Orthorhombic HfZrNb2N4 from first principles

HfZrNb2N4 was modelled from ZrNbN2 (P-6m2; itself made from ZrN by substitution) by replacing 50% of the Zr by Hf in an ordered pattern.

How was it computed?
Structure relaxed by PBEsol in the program Quantum ESPRESSO. Relaxed separately: the machine-learned potential PET-MAD-S 1.6.

Computing times, on virtual CPUs of a shared server
Method | k-points | One run
PBEsol (Quantum ESPRESSO) | 11×6×7 | 2.4 min on 8 CPUs
PET-MAD-S 1.6 | n/a | under 1 s on 1 CPU
One run is the wall time to compute the 8-atom cell from scratch, at fixed geometry with those k-points, plus any analysis of its bands, orbitals and charges, which differs between methods.

The density of states is a broadened average over interpolated bands, and can be 20% or more from the value at the Fermi level itself.

Where are the atoms?
The crystal is orthorhombic (Pmm2). Its primitive cell in POSCAR format:
HfZrNb2N4
1.0
3.034 0 0
0 0 5.5038
0 -5.2569 0
N Hf Zr Nb
4 1 1 2
Direct
0.5 0.7593 0.8363
0 0.7578 0.3303
0.5 0.2407 0.8363
0 0.2422 0.3303
0.5 0.5 0.1666
0 0.5 0.6669
0.5 0 0.5002
0 0 0.9997

What is known of its stability?
At 0 K, PET-MAD-S 1.6 finds no imaginary vibration in a supercell of 32 atoms.

What does the calculation predict?
Property | PBEsol | PET-MAD-S 1.6
Formation energy (eV/atom) | −1.612 | −1.655
Volume per atom (Å³) | 10.97 | 11.19
Bulk modulus (GPa) | n/a | 240
Density of states at E_F (states/eV per atom) | 0.36 | n/a

It has no band gap in PBEsol, and the states at the Fermi level are mainly Zr d, Hf d and Nb d.